Cr3Ru3B (Fd-3m)

The starting structure is that of Mo3Co3C (Fd-3m), with Mo replaced by Cr, C replaced by B, and Co replaced by Ru.

VASP relaxed the atoms and the lattice in PBE, with PBE PAW potentials (B, Cr_pv, Ru_pv), a 520 eV cutoff, Gaussian smearing of 0.1 eV and 4×4×4 k-points along the computed cell's own vectors. The spins are collinear and spin–orbit coupling is left out, so no moment has an orbital part. An atom's moment is the part within a sphere round it, so the atoms' moments needn't add up to the cell's. In a test, a search of spin orders like the one below ended with antiparallel spins for three in four known antiferromagnets, and with parallel ones for seven in eight ferromagnets.

Computing times, on virtual CPUs of a shared server
Method | k-points | Work | Runs | Total CPU time
PBE (VASP) | 4×4×4 | 1 cell of 28 atoms, relaxed | 7 | 14 h
A total includes any relaxation, mostly from another method's geometry, and further runs for band edges, spin states, other properties or references, whose cells and meshes can differ.

The PBE formation energy is against the pure elements, each relaxed by the same method, and has no fitted corrections. In a test on known compounds, such values lay typically 0.05 eV per atom from measured enthalpies, and over 0.18 in one case of ten.

Net spin moment of the 28-atom cell: PBE gives 0.00 μB
Formation energy: PBE gives 0.279 eV/atom
Volume: PBE gives 12.42 Å³ per atom

In PBE the state given has no atom with a moment of 0.1 μB or more, and no gap or one of under 0.1 eV. Its spins started with sizes of 3 μB on Cr. The crystal was first relaxed from a start with parallel spins, and two other patterns of signs were then tried at that geometry. The first state is the one given. The nearest other had antiparallel spins that don't cancel, with a net moment of 0.72 μB for this cell, and lay within 1 meV per atom of Cr of it, above or below. So small a difference leaves the true order open. The relaxation kept the symmetry of the atoms and their starting spins. Any distortions of under 0.02 Å were then averaged out.

As the formation energy is positive, the crystal is unstable against its elements in this method.

The crystal is cubic, Fd-3m (No. 227, origin choice 1), with a = 11.162 Å. These and the sites are of the conventional cell, and the computed one has 28 atoms.

Element | Site | Position | Spin moment in PBE (μB)
B | 16c | 0.1250, 0.1250, 0.1250 | 0.00
Cr | 48f | 0, 0, 0.1928 | 0.00
Ru | 16d | 0.1250, 0.1250, 0.6250 | 0.00
Ru | 32e | 0.0935, 0.0935, 0.4065 | 0.00